Relaxed structures: GeSi3O8

Biaxial strain was applied to GeSi3O8 in the (001) plane. Positive strain is tensile. Indices refer to the conventional cell of the ordered crystal (C2). On the tetragonal axes of the simpler crystal in which Si and Ge aren't told apart, (001) is of the type {001}. The atoms and the rest of the lattice relaxed, so that the only stress is the imposed one.

GeSi3O8 (C2), -1% biaxial strain in the (001) plane, relaxed in r2SCAN (VASP):
{"group": "C2", "cell": {"a": 6.997, "b": 6.989, "c": 6.923, "beta": 90.2}, "sites": [["Ge", "2a", 0, 0.6893, 0], ["O", "4c", 0.046, 0.823, 0.7937], ["O", "4c", 0.0625, 0.1836, 0.6827], ["O", "4c", 0.1745, 0.4473, 0.4318], ["O", "4c", 0.1944, 0.5444, 0.056], ["Si", "2b", 0, 0.3131, 0.5], ["Si", "4c", 0.1877, 0.0005, 0.7466]]}

GeSi3O8 (C2), -1% biaxial strain in the (001) plane, relaxed in PBEsol (VASP):
{"group": "C2", "cell": {"a": 7.036, "b": 7.032, "c": 7.001, "beta": 90.22}, "sites": [["Ge", "2a", 0, 0.692, 0], ["O", "4c", 0.0478, 0.8242, 0.7955], ["O", "4c", 0.0649, 0.1824, 0.6815], ["O", "4c", 0.173, 0.4452, 0.4302], ["O", "4c", 0.1928, 0.5465, 0.0564], ["Si", "2b", 0, 0.3104, 0.5], ["Si", "4c", 0.1905, 0.0005, 0.7473]]}

GeSi3O8 (C2), +1% biaxial strain in the (001) plane, relaxed in r2SCAN (VASP):
{"group": "C2", "cell": {"a": 7.139, "b": 7.13, "c": 6.941, "beta": 90.28}, "sites": [["Ge", "2a", 0, 0.6957, 0], ["O", "4c", 0.0533, 0.8295, 0.7985], ["O", "4c", 0.0735, 0.178, 0.6765], ["O", "4c", 0.1669, 0.4385, 0.424], ["O", "4c", 0.1896, 0.5528, 0.0576], ["Si", "2b", 0, 0.3061, 0.5], ["Si", "4c", 0.1949, 0.0003, 0.7477]]}

GeSi3O8 (C2), +1% biaxial strain in the (001) plane, relaxed in PBEsol (VASP):
{"group": "C2", "cell": {"a": 7.178, "b": 7.174, "c": 7.019, "beta": 90.29}, "sites": [["Ge", "2a", 0, 0.6985, 0], ["O", "4c", 0.055, 0.8309, 0.8003], ["O", "4c", 0.0761, 0.1765, 0.6748], ["O", "4c", 0.1651, 0.4362, 0.4219], ["O", "4c", 0.1881, 0.5553, 0.0582], ["Si", "2b", 0, 0.3033, 0.5], ["Si", "4c", 0.1977, 0.0002, 0.7484]]}

GeSi3O8 (C2), +2% biaxial strain in the (001) plane, relaxed in r2SCAN (VASP):
{"group": "C2", "cell": {"a": 7.209, "b": 7.2, "c": 6.956, "beta": 90.31}, "sites": [["Ge", "2a", 0, 0.6992, 0], ["O", "4c", 0.057, 0.833, 0.8011], ["O", "4c", 0.0795, 0.175, 0.6725], ["O", "4c", 0.1627, 0.4337, 0.4192], ["O", "4c", 0.1873, 0.5574, 0.0587], ["Si", "2b", 0, 0.3022, 0.5], ["Si", "4c", 0.1988, 0.0002, 0.7483]]}

GeSi3O8 (C2), +2% biaxial strain in the (001) plane, relaxed in PBEsol (VASP):
{"group": "C2", "cell": {"a": 7.249, "b": 7.245, "c": 7.032, "beta": 90.32}, "sites": [["Ge", "2a", 0, 0.7021, 0], ["O", "4c", 0.0587, 0.8345, 0.803], ["O", "4c", 0.0824, 0.1733, 0.6706], ["O", "4c", 0.1606, 0.4312, 0.4167], ["O", "4c", 0.1859, 0.5601, 0.0592], ["Si", "2b", 0, 0.2993, 0.5], ["Si", "4c", 0.2016, 0.0001, 0.7491]]}

GeSi3O8 (C2), +2% biaxial strain in the (001) plane, other dimensions held, relaxed in r2SCAN (VASP):
{"group": "C2", "cell": {"a": 7.209, "b": 7.2, "c": 6.934, "beta": 90.24}, "sites": [["Ge", "2a", 0, 0.6986, 0], ["O", "4c", 0.0566, 0.8327, 0.8006], ["O", "4c", 0.0788, 0.1753, 0.6733], ["O", "4c", 0.1631, 0.4343, 0.4199], ["O", "4c", 0.1875, 0.5568, 0.0581], ["Si", "2b", 0, 0.3026, 0.5], ["Si", "4c", 0.1983, 0.0003, 0.7484]]}

GeSi3O8 (C2), +2% biaxial strain in the (001) plane, other dimensions held, relaxed in PBEsol (VASP):
{"group": "C2", "cell": {"a": 7.249, "b": 7.245, "c": 7.0, "beta": 90.27}, "sites": [["Ge", "2a", 0, 0.7011, 0], ["O", "4c", 0.0581, 0.8341, 0.8022], ["O", "4c", 0.0813, 0.1738, 0.6718], ["O", "4c", 0.1613, 0.4321, 0.4178], ["O", "4c", 0.1863, 0.5593, 0.0583], ["Si", "2b", 0, 0.3, 0.5], ["Si", "4c", 0.2008, 0.0002, 0.7491]]}
